Relaxed structures: ZrTi4N5

One point defect at a time was put into ZrTi4N5: N vacancy (next to 6 Ti); Ti vacancy (site 1 of 2). The perfect cell has 30 atoms. Its lattice was held, and the atoms relaxed.

ZrTi4N5 (C2/m), relaxed in r2SCAN:
{"group": "C2/m", "cell": {"a": 10.123, "b": 3.047, "c": 7.48, "beta": 119.43}, "sites": [["N", "2a", 0, 0, 0], ["N", "4i", 0.1058, 0.5, 0.3944], ["N", "4i", 0.2034, 0, 0.8078], ["Ti", "4i", 0.1015, 0.5, 0.9086], ["Ti", "4i", 0.1933, 0, 0.2903], ["Zr", "2c", 0, 0, 0.5]]}

A neutral N vacancy (next to 6 Ti) in ZrTi4N5 (C2/m), 30-atom cell, relaxed in r2SCAN:
{"group": "C2/m", "cell": {"a": 10.123, "b": 9.141, "c": 7.48, "beta": 119.43}, "sites": [["N", "4g", 0, 0.3315, 0], ["N", "4i", 0.1049, 0.5, 0.395], ["N", "4i", 0.2034, 0, 0.8087], ["N", "8j", 0.1054, 0.1657, 0.3916], ["N", "8j", 0.2056, 0.3353, 0.8095], ["Ti", "4i", 0.1002, 0.5, 0.9075], ["Ti", "4i", 0.2032, 0, 0.3041], ["Ti", "8j", 0.1056, 0.1737, 0.9012], ["Ti", "8j", 0.197, 0.3342, 0.2928], ["Zr", "2c", 0, 0, 0.5], ["Zr", "4h", 0, 0.331, 0.5]]}

A neutral N vacancy (next to 6 Ti) in ZrTi4N5 (C2/m), 30-atom cell, relaxed in PBEsol:
{"group": "C2/m", "cell": {"a": 10.051, "b": 9.075, "c": 7.427, "beta": 119.44}, "sites": [["N", "4g", 0, 0.3313, 0], ["N", "4i", 0.1053, 0.5, 0.3945], ["N", "4i", 0.2032, 0, 0.8096], ["N", "8j", 0.1055, 0.1655, 0.3909], ["N", "8j", 0.2061, 0.3354, 0.8102], ["Ti", "4i", 0.0998, 0.5, 0.9062], ["Ti", "4i", 0.2055, 0, 0.3066], ["Ti", "8j", 0.1054, 0.1743, 0.8997], ["Ti", "8j", 0.198, 0.334, 0.2934], ["Zr", "2c", 0, 0, 0.5], ["Zr", "4h", 0, 0.331, 0.5]]}

A neutral Ti vacancy (site 1 of 2) in ZrTi4N5 (C2/m), 30-atom cell, relaxed in r2SCAN:
29
Lattice="5.0614 -4.5703 0.0023 5.0614 4.5703 0.0023 -3.6781 0 6.5133" pbc="T T T"
N 5.016 -1.575 0.027
N 5.016 1.575 0.027
Ti 3.566 -3.117 0.594
Ti 3.764 0 0.567
Ti 3.566 3.117 0.594
N 2.29 -1.521 1.265
N 7.353 0 1.336
N 2.29 1.521 1.265
Ti 5.962 -1.475 1.818
Ti 0.857 0 1.834
Ti 5.962 1.475 1.818
N 4.669 -3.054 2.559
N 4.679 0 2.571
N 4.669 3.054 2.559
Zr 3.227 -1.506 3.295
Zr -1.818 0 3.345
Zr 3.227 1.506 3.295
N 1.741 0 3.833
N 1.777 -3.047 3.949
N 1.777 3.047 3.949
Ti 0.579 -1.473 4.657
Ti 5.52 0 4.687
Ti 0.579 1.473 4.657
N 4.215 -1.596 5.232
N 4.215 1.596 5.232
N -0.891 0 5.288
Ti 2.759 -2.954 5.922
Ti 2.759 2.954 5.922
N 6.433 0 6.505

A neutral Ti vacancy (site 1 of 2) in ZrTi4N5 (C2/m), 30-atom cell, relaxed in PBEsol:
29
Lattice="5.0253 -4.5373 0.0014 5.0253 4.5373 0.0014 -3.653 0 6.467" pbc="T T T"
N 4.986 -1.557 0.022
N 4.986 1.557 0.022
Ti 3.558 -3.087 0.598
Ti 3.728 0 0.572
Ti 3.558 3.087 0.598
N 2.276 -1.51 1.252
N 7.298 0 1.308
N 2.276 1.51 1.252
Ti 5.926 -1.471 1.815
Ti 0.861 0 1.828
Ti 5.926 1.471 1.815
N 4.642 -3.028 2.541
N 4.642 3.028 2.541
N 4.653 0 2.553
Zr 3.203 -1.497 3.27
Zr -1.809 0 3.309
Zr 3.203 1.497 3.27
N 1.725 0 3.814
N 1.754 -3.025 3.92
N 1.754 3.025 3.92
Ti 0.558 -1.466 4.616
Ti 5.474 0 4.643
Ti 0.558 1.466 4.616
N 4.176 -1.577 5.201
N 4.176 1.577 5.201
N -0.888 0 5.253
Ti 2.737 -2.948 5.871
Ti 2.737 2.948 5.871
N 6.386 0 6.456
